Computed properties of TiSn3S4Te3Se (Cm)

This crystal was derived from TiSn3S4Te4 (R3m; itself made from SnS2 by substitution) by replacing 25% of the Te by Se in an ordered pattern.

Structure relaxed by PBEsol in the program GPAW. Also run on that structure: r2SCAN (VASP). Relaxed separately: the machine-learned potential PET-OMat-S.

Computing times, on virtual CPUs of a shared server
Method | k-points | One run
PBEsol (GPAW) | 5×5×5 | 3.4 min on 8 CPUs
r2SCAN (VASP) | 5×5×5 | not given
HSEsol (VASP) | 3×3×3 | not given
PET-OMat-S | n/a | under 1 s on 1 CPU
One run is the wall time to compute the 12-atom cell from scratch, at fixed geometry with those k-points, plus any analysis of its bands, orbitals and charges, which differs between methods.

The density of states is a broadened average over interpolated bands, and can be 20% or more from the value at the Fermi level itself. The formation energy's elemental references include the S8 molecule.

Monoclinic, Cm (No. 8), with a = 12.873 Å, b = 7.548 Å, c = 7.920 Å, β = 124.2°
S 2a (0.4024, 0, 0.166), 2a (0.3744, 0, 0.606), 4b (0.1255, 0.264, 0.615)
Ti 2a (0.6246, 0, 0.422)
Sn 2a (0.6151, 0, 0.843), 4b (0.3787, 0.241, 0.380)
Se 2a (0.8615, 0, 0.605)
Te 2a (0.9127, 0, 0.114), 4b (0.1005, 0.246, 0.127)

At 0 K, PET-OMat-S finds no imaginary vibration at the zone centre. Its PBEsol energy of mixing from TiSn3S4Te4 and TiSn3S4Se4 in the R3m structure is −11 meV/atom.

Method | Formation energy (eV/atom) | Volume per atom (Å³) | Bulk modulus (GPa) | Density of states within 0.4 eV of E_F (states/eV per atom)
PBEsol | −0.472 | 26.52 | n/a | 0.33
PET-OMat-S | −0.449 | 28.94 | 18 | n/a
r2SCAN | n/a | n/a | n/a | 0.28

It has no band gap in PBEsol.